Relaxed structures: Ti5Nb2Au

One point defect at a time was put into Ti5Nb2Au: Ti vacancy (next to 8 Ti); Ti vacancy (next to 2 Au, 4 Nb and 2 Ti). The perfect cell has 32 atoms. Its lattice was held, and the atoms relaxed.

A neutral Ti vacancy (next to 8 Ti) in Ti5Nb2Au (I4/mmm), 32-atom cell, relaxed in r2SCAN:
{"group": "I4/mmm", "cell": {"a": 9.115, "c": 13.031}, "sites": [["Au", "4c", 0, 0.5, 0], ["Au", "4e", 0, 0, 0.2522], ["Nb", "8f", 0.25, 0.25, 0.25], ["Nb", "8h", 0.2385, 0.2385, 0.5], ["Ti", "2b", 0, 0, 0.5], ["Ti", "4d", 0, 0.5, 0.25], ["Ti", "16n", 0, 0.2412, 0.1199], ["Ti", "16n", 0, 0.2529, 0.3735]]}

A neutral Ti vacancy (next to 8 Ti) in Ti5Nb2Au (I4/mmm), 32-atom cell, relaxed in PBEsol:
{"group": "I4/mmm", "cell": {"a": 9.017, "c": 12.915}, "sites": [["Au", "4c", 0, 0.5, 0], ["Au", "4e", 0, 0, 0.2534], ["Nb", "8f", 0.25, 0.25, 0.25], ["Nb", "8h", 0.2396, 0.2396, 0.5], ["Ti", "2b", 0, 0, 0.5], ["Ti", "4d", 0, 0.5, 0.25], ["Ti", "16n", 0, 0.2411, 0.1202], ["Ti", "16n", 0, 0.2537, 0.3738]]}

A neutral Ti vacancy (next to 2 Au, 4 Nb and 2 Ti) in Ti5Nb2Au (I4/mmm), 32-atom cell, relaxed in r2SCAN:
{"group": "C2/m", "cell": {"a": 15.902, "b": 9.115, "c": 9.115, "beta": 124.97}, "sites": [["Au", "4i", 0.1265, 0.5, 0.3735], ["Au", "4i", 0.1268, 0, 0.8755], ["Nb", "8j", 0.114, 0.265, 0.6079], ["Nb", "8j", 0.1297, 0.2505, 0.1301], ["Ti", "2a", 0, 0, 0], ["Ti", "2b", 0, 0.5, 0], ["Ti", "2c", 0, 0, 0.5], ["Ti", "4e", 0.25, 0.25, 0], ["Ti", "4f", 0.25, 0.25, 0.5], ["Ti", "4i", 0.1021, 0.5, 0.8108], ["Ti", "4i", 0.1253, 0, 0.3921], ["Ti", "4i", 0.2449, 0, 0.2514], ["Ti", "4i", 0.2458, 0.5, 0.2353], ["Ti", "8j", 0.0005, 0.2459, 0.2355]]}

A neutral Ti vacancy (next to 2 Au, 4 Nb and 2 Ti) in Ti5Nb2Au (I4/mmm), 32-atom cell, relaxed in PBEsol:
{"group": "C2/m", "cell": {"a": 15.751, "b": 9.017, "c": 9.017, "beta": 124.92}, "sites": [["Au", "4i", 0.126, 0.5, 0.3742], ["Au", "4i", 0.1266, 0, 0.8745], ["Nb", "8j", 0.1158, 0.2644, 0.6102], ["Nb", "8j", 0.1291, 0.2511, 0.128], ["Ti", "2a", 0, 0, 0], ["Ti", "2b", 0, 0.5, 0], ["Ti", "2c", 0, 0, 0.5], ["Ti", "4e", 0.25, 0.25, 0], ["Ti", "4f", 0.25, 0.25, 0.5], ["Ti", "4i", 0.1034, 0.5, 0.8118], ["Ti", "4i", 0.1252, 0, 0.3917], ["Ti", "4i", 0.2441, 0, 0.2507], ["Ti", "4i", 0.2452, 0.5, 0.2354], ["Ti", "8j", 0.0008, 0.2461, 0.2382]]}
